Crystal record: Ca2La2Ir3RuSn4 (Fmm2)

This crystal was built from CaLaRu2Sn2 (P4mm) by replacing 75% of the Ru by Ir in an ordered pattern.

How was it computed?
Structure relaxed by r2SCAN in a DFT program. Relaxed separately: PBEsol and the machine-learned potential PET-MAD-S 1.6.

Computing times, on virtual CPUs of a shared AMD EPYC server
Method | k-points | One run
r2SCAN | 5×5×5 | 2.2 min on 1 CPU
PBEsol | 5×5×5 | 86 s on 1 CPU
r2SCAN+rVV10+SOC | 5×5×5 | 90 s on 4 CPUs
PET-MAD-S 1.6 | n/a | under 1 s on 1 CPU
One run is the wall time to compute the 12-atom cell from scratch, at fixed geometry with those k-points, plus any analysis of its bands, orbitals and charges, which differs between methods.

The density of states is a broadened average over interpolated bands, and can be 20% or more from the value at the Fermi level itself.

Where are the atoms?
Orthorhombic, Fmm2 (No. 42), with a = 8.986 Å, b = 9.019 Å, c = 14.338 Å
Ca 8c (0, 0.253, 0.2504)
Ir 8b (1/4, 1/4, 0.3996), 4a (0, 0, 0.8996)
Ru 4a (0, 0, 0.4007)
Sn 8c (0, 0.253, 0.0016), 8d (0.246, 0, 0.2923)
La 8d (0.248, 0, 0.0513)

What does the calculation predict?
Property | r2SCAN | PBEsol | PET-MAD-S 1.6
Formation energy (eV/atom) | −0.642 | −0.573 | −0.642
Volume per atom (Å³) | 24.21 | 23.47 | 24.14
Bulk modulus (GPa) | n/a | 76 | 62
Density of states within 0.4 eV of E_F (states/eV per atom) | 0.54 | 0.59 | n/a
Shear modulus (GPa) | n/a | 34 | 32
Debye temperature from elasticity (K) | n/a | 228 | 222

It has no band gap in r2SCAN.

What is known of its stability?
At 0 K, r2SCAN finds no imaginary vibration at the zone centre. Its r2SCAN energy of mixing from CaLaRu2Sn2 and CaLaIr2Sn2 in the P4mm structure is −5 meV/atom.